Relaxed structures: BaZrS3

Films of BaZrS3 with (001) faces were cut to different thicknesses. Each has the bulk's composition, and bare surfaces. Indices refer to the conventional cell of the ordered crystal (Pnma). The in-plane lattice was held at the bulk's, and all atoms relaxed.

The (001) surface of BaZrS3 (Pnma), 3.5 Å film, relaxed in PBEsol (VASP):
10
Lattice="7.0829 0 0 0 9.9336 0 0 0 15.8954" pbc="T T F"
S 5.685 0.292 6.89
S 5.685 4.675 6.89
Ba 6.892 7.45 7.503
S 3.781 7.45 7.711
Zr 3.541 0 7.948
Zr 3.541 4.967 7.948
S 3.301 2.483 8.184
Ba 0.191 2.483 8.392
S 1.398 5.258 9.006
S 1.398 9.642 9.006

The (001) surface of BaZrS3 (Pnma), 6.9 Å film, relaxed in PBEsol (VASP):
20
Lattice="7.0829 0 0 0 9.9336 0 0 0 19.3627" pbc="T T F"
S 5.74 0 6.581
S 5.74 4.967 6.581
S 3.307 2.483 7.867
S 3.307 7.45 7.866
Zr 3.876 0 7.991
Zr 3.876 4.967 7.991
Ba 6.83 2.483 8.197
Ba 6.83 7.45 8.196
S 1.495 0 9.291
S 1.495 4.967 9.291
S 5.037 0 10.071
S 5.037 4.967 10.071
Ba 3.289 2.483 11.166
Ba 3.289 7.45 11.167
Zr 0.334 0 11.371
Zr 0.334 4.967 11.371
S 6.849 2.483 11.495
S 6.848 7.45 11.497
S 2.198 0 12.782
S 2.198 4.967 12.782

The (001) surface of BaZrS3 (Pnma), 10.4 Å film, relaxed in PBEsol (VASP):
30
Lattice="7.0829 0 0 0 9.9336 0 0 0 22.8301" pbc="T T F"
S 5.65 5.119 6.589
S 5.65 9.781 6.589
S 3.007 7.45 7.595
S 3.573 2.483 7.822
Ba 6.782 2.483 7.932
Zr 3.746 5.07 7.952
Zr 3.746 9.83 7.952
Ba 7.01 7.45 8.254
S 1.423 0.221 9.326
S 1.423 4.746 9.326
S 4.971 5.295 10.024
S 4.971 9.605 10.024
Ba 3.398 2.483 10.961
S 6.632 2.483 11.337
Zr 0 0 11.415
Zr 0 4.967 11.415
S 0.451 7.45 11.493
Ba 3.685 7.45 11.869
S 2.112 0.328 12.806
S 2.112 4.638 12.806
S 5.66 5.188 13.504
S 5.66 9.712 13.504
Ba 0.073 2.483 14.576
Zr 3.337 0.103 14.879
Zr 3.337 4.864 14.879
Ba 0.301 7.45 14.898
S 3.51 7.45 15.008
S 4.075 2.483 15.235
S 1.433 0.153 16.241
S 1.433 4.814 16.241

The (001) surface of BaZrS3 (Pnma), 13.9 Å film, relaxed in PBEsol (VASP):
40
Lattice="7.0829 0 0 0 9.9336 0 0 0 26.2974" pbc="T T F"
S 5.638 0.12 6.582
S 5.638 4.847 6.582
S 3.384 7.45 7.746
Zr 3.804 4.974 8.039
Zr 3.804 9.926 8.039
S 3.268 2.483 8.141
Ba 7.061 2.483 8.074
Ba 6.695 7.45 8.062
S 1.413 5.164 9.29
S 1.413 9.736 9.29
S 5.011 5.17 10.087
S 5.011 9.731 10.087
S 7.01 2.483 11.183
Ba 3.178 7.45 11.269
Zr 0.184 4.968 11.403
Zr 0.184 9.933 11.403
Ba 3.846 2.483 11.474
S 7.07 7.45 11.776
S 2.15 0.231 12.834
S 2.15 4.735 12.834
S 5.692 0.231 13.464
S 5.692 4.735 13.464
S 3.529 7.45 14.521
Ba 0.304 2.483 14.824
Zr 3.726 4.968 14.895
Zr 3.726 9.933 14.895
Ba 6.719 7.45 15.028
S 3.469 2.483 15.114
S 1.47 5.17 16.21
S 1.47 9.731 16.21
S 4.954 5.164 17.008
S 4.954 9.736 17.008
Ba 3.519 2.483 18.223
S 6.809 2.483 18.156
Ba 3.153 7.45 18.235
Zr 0.262 4.974 18.258
Zr 0.262 9.926 18.258
S 6.925 7.45 18.551
S 2.096 0.12 19.715
S 2.096 4.847 19.715
